Relaxed structures: Al5PAs3Sb

Films of Al5PAs3Sb with (010) faces were cut to different thicknesses. Each has the bulk's composition, and bare surfaces. Indices refer to the conventional cell of the ordered crystal (Imm2). On the tetragonal axes of the simpler crystal in which P and As aren't told apart, (010) is of the type {100}. The in-plane lattice was held at the bulk's, and all atoms relaxed.

The (010) surface of Al5PAs3Sb (Imm2), 4.1 Å film, relaxed in PBE (VASP):
20
Lattice="28.886 0 0 0 4.0926 0 0 0 15.0468" pbc="T T F"
Sb 1.625 0 5.764
As 13.334 0 6.331
As 24.864 0 6.324
As 7.453 0 6.417
P 18.914 0 6.569
Al 2.699 2.046 7.013
Al 19.865 2.046 7.332
Al 25.821 2.046 7.304
Al 8.435 2.046 7.353
Al 14.2 2.046 7.412
Al 28.643 0 7.634
Al 5.422 0 7.715
Al 11.378 0 7.743
Al 22.878 0 7.694
Al 17.142 0 8.034
P 4.471 2.046 8.478
As 21.896 2.046 8.63
As 10.421 2.046 8.723
As 27.777 2.046 8.716
Sb 16.068 2.046 9.282

The (010) surface of Al5PAs3Sb (Imm2), 6.1 Å film, relaxed in PBE (VASP):
30
Lattice="28.886 0 0 0 4.0926 0 0 0 17.0936" pbc="T T F"
Sb 1.477 0 6.084
As 7.105 0 6.297
As 12.788 0 6.294
As 24.572 0 6.296
P 18.969 0 6.413
Al 2.856 2.046 6.941
Al 8.312 2.046 6.926
Al 14.026 2.046 6.873
Al 20.074 2.046 6.935
Al 25.778 2.046 6.933
Al 0.259 0 8.547
Al 5.962 0 8.547
Al 11.66 0 8.547
Al 17.86 0 8.547
Al 23.43 0 8.547
P 4.604 2.046 8.547
As 10.188 2.046 8.547
Sb 16.131 2.046 8.547
As 21.957 2.046 8.547
As 27.661 2.046 8.547
Al 2.856 2.046 10.152
Al 8.312 2.046 10.167
Al 14.026 2.046 10.22
Al 20.074 2.046 10.159
Al 25.778 2.046 10.161
P 18.969 0 10.681
As 7.105 0 10.796
As 12.788 0 10.8
As 24.572 0 10.797
Sb 1.477 0 11.01

The (010) surface of Al5PAs3Sb (Imm2), 8.2 Å film, relaxed in PBE (VASP):
40
Lattice="28.886 0 0 0 4.0926 0 0 0 19.1404" pbc="T T F"
P 18.991 0 6.131
As 12.634 0 6.175
As 24.67 0 6.229
Sb 1.601 0 6.285
As 7.021 0 6.527
Al 13.861 2.046 6.77
Al 20.026 2.046 6.777
Al 25.765 2.046 7.055
Al 8.203 2.046 7.216
Al 2.824 2.046 7.379
Al 17.72 0 8.127
Al 23.298 0 8.294
Sb 16.035 2.046 8.282
Al 11.586 0 8.426
As 21.859 2.046 8.389
Al 0.132 0 8.548
Al 5.887 0 8.732
As 10.162 2.046 8.681
As 27.571 2.046 8.709
P 4.57 2.046 8.96
P 19.013 0 10.181
As 13.128 0 10.432
Al 20.33 2.046 10.408
As 24.605 0 10.46
Al 14.575 2.046 10.592
Al 26.029 2.046 10.715
As 7.416 0 10.752
Al 8.855 2.046 10.846
Sb 1.592 0 10.858
Al 3.277 2.046 11.014
Al 17.267 0 11.761
Al 22.646 0 11.925
Al 11.322 0 12.086
Al 5.583 0 12.363
Al 28.304 0 12.37
As 21.464 2.046 12.614
As 10.227 2.046 12.911
Sb 16.044 2.046 12.856
P 4.548 2.046 13.009
As 27.077 2.046 12.965
